Cs2AgBiI4Br2 (I4/mmm)

Cs2AgBiI4Br2 was modelled from Cs2AgBiBr6 (Fm-3m) by replacing 66.7% of the Br by I in an ordered pattern.

We optimised the atoms and lattice with plane-wave PBEsol in VASP, keeping the symmetry. We then ran the hybrid HSE06@PBE (GPAW) on the result. For comparison we relaxed it with the machine-learned potential PET-OMAD-S.

Computing times, on virtual CPUs of a shared server
Method | k-points | One run
PBEsol (VASP) | 4×4×4 | not given
rSCAN (GPAW) | 4×4×4 | 6.6 min on 4 CPUs
HSE06@PBE (GPAW) | 2×2×2 | 58 s on 4 CPUs
PET-OMAD-S | n/a | under 1 s on 1 CPU
One run is the wall time to compute the 10-atom cell from scratch, at fixed geometry with those k-points, plus any analysis of its bands, orbitals and charges, which differs between methods.

A machine-learned potential finds that this structure, once disturbed, distorts and gains at least 17 meV per atom. Spin-orbit coupling is left out of the properties listed below, though the crystal holds Bi and I. The formation energy's elemental references include the Br2 molecule and the I2 molecule.

The crystal is tetragonal (I4/mmm). Its primitive cell in extended XYZ format, in Å:
10
Lattice="0 5.6285 5.9585 5.9585 0 5.9585 5.9585 5.6285 0" pbc="T T T"
I 3.052 5.629 5.959
I 5.958 5.629 3.052
I 8.865 5.629 5.958
I 5.959 5.629 8.865
Br 5.958 2.844 5.958
Br 5.958 8.413 5.958
Ag 5.958 5.629 5.958
Cs 8.938 8.443 8.938
Cs 2.979 2.814 2.979
Bi 0 0 0

Property | Method and value
Band gap (eV) | PBEsol gives 0.73, HSE06@PBE gives 1.47
Formation energy (eV/atom) | PBEsol gives −1.111, PET-OMAD-S gives −1.076
Volume per atom (Å³) | PBEsol gives 39.97, PET-OMAD-S gives 39.88
Harmonic-mean electron mass (m_e) | PBEsol gives 0.224

In PBEsol the gap is indirect; the conduction edge is mainly Bi p and Ag s.

The measured band gap is 2.04 eV (Wu et al., 2021; on samples of about this composition whose sites are disordered), while HSE06@PBE gives 1.47 eV.

At 0 K, PBEsol finds it unstable, with imaginary vibration at the zone centre (down to 27i cm⁻¹).